Relaxed structures: Mg4ZnO5

In Mg4ZnO5, one Zn atom in 4 was replaced by Ag or Sb. All runs used one cell of 40 atoms, in which the atoms and the lattice relaxed.

Ag substituting for Zn in Mg4ZnO5 (R-3m), 1 in 4, spin-polarized, relaxed in r2SCAN (VASP):
{"group": "R-3m", "cell": {"a": 5.985, "c": 36.749}, "sites": [["Ag", "3a", 0, 0, 0], ["Mg", "6c", 0, 0, 0.1995], ["Mg", "6c", 0, 0, 0.4023], ["Mg", "18h", 0.0006, 0.5003, 0.8005], ["Mg", "18h", 0.0008, 0.5004, 0.4011], ["O", "3b", 0, 0, 0.5], ["O", "6c", 0, 0, 0.1006], ["O", "6c", 0, 0, 0.2989], ["O", "9d", 0, 0.5, 0.5], ["O", "18h", 0.0016, 0.5008, 0.8989], ["O", "18h", 0.0137, 0.5068, 0.2967], ["Zn", "9e", 0, 0.5, 0]]}

Ag substituting for Zn in Mg4ZnO5 (R-3m), 1 in 4, spin-polarized, relaxed in PBEsol (VASP):
{"group": "R-3m", "cell": {"a": 6.002, "c": 36.789}, "sites": [["Ag", "3a", 0, 0, 0], ["Mg", "6c", 0, 0, 0.1996], ["Mg", "6c", 0, 0, 0.4022], ["Mg", "18h", 0.0006, 0.5003, 0.8004], ["Mg", "18h", 0.0007, 0.5004, 0.4008], ["O", "3b", 0, 0, 0.5], ["O", "6c", 0, 0, 0.1004], ["O", "6c", 0, 0, 0.299], ["O", "9d", 0, 0.5, 0.5], ["O", "18h", 0.0016, 0.5008, 0.8991], ["O", "18h", 0.0136, 0.5068, 0.297], ["Zn", "9e", 0, 0.5, 0]]}

Sb substituting for Zn in Mg4ZnO5 (R-3m), 1 in 4, relaxed in r2SCAN (VASP):
{"group": "R-3m", "cell": {"a": 6.006, "c": 37.437}, "sites": [["Mg", "6c", 0, 0, 0.1987], ["Mg", "6c", 0, 0, 0.4035], ["Mg", "18h", 0.0007, 0.5003, 0.801], ["Mg", "18h", 0.0035, 0.5017, 0.4032], ["O", "3b", 0, 0, 0.5], ["O", "6c", 0, 0, 0.1021], ["O", "6c", 0, 0, 0.2987], ["O", "9d", 0, 0.5, 0.5], ["O", "18h", 0.0025, 0.5012, 0.8978], ["O", "18h", 0.0078, 0.5039, 0.2938], ["Sb", "3a", 0, 0, 0], ["Zn", "9e", 0, 0.5, 0]]}

Sb substituting for Zn in Mg4ZnO5 (R-3m), 1 in 4, relaxed in PBEsol (VASP):
{"group": "R-3m", "cell": {"a": 6.028, "c": 37.464}, "sites": [["Mg", "6c", 0, 0, 0.1987], ["Mg", "6c", 0, 0, 0.4031], ["Mg", "18h", 0.0006, 0.5003, 0.801], ["Mg", "18h", 0.0038, 0.5019, 0.403], ["O", "3b", 0, 0, 0.5], ["O", "6c", 0, 0, 0.1019], ["O", "6c", 0, 0, 0.2988], ["O", "9d", 0, 0.5, 0.5], ["O", "18h", 0.0022, 0.5011, 0.898], ["O", "18h", 0.0073, 0.5037, 0.2942], ["Sb", "3a", 0, 0, 0], ["Zn", "9e", 0, 0.5, 0]]}
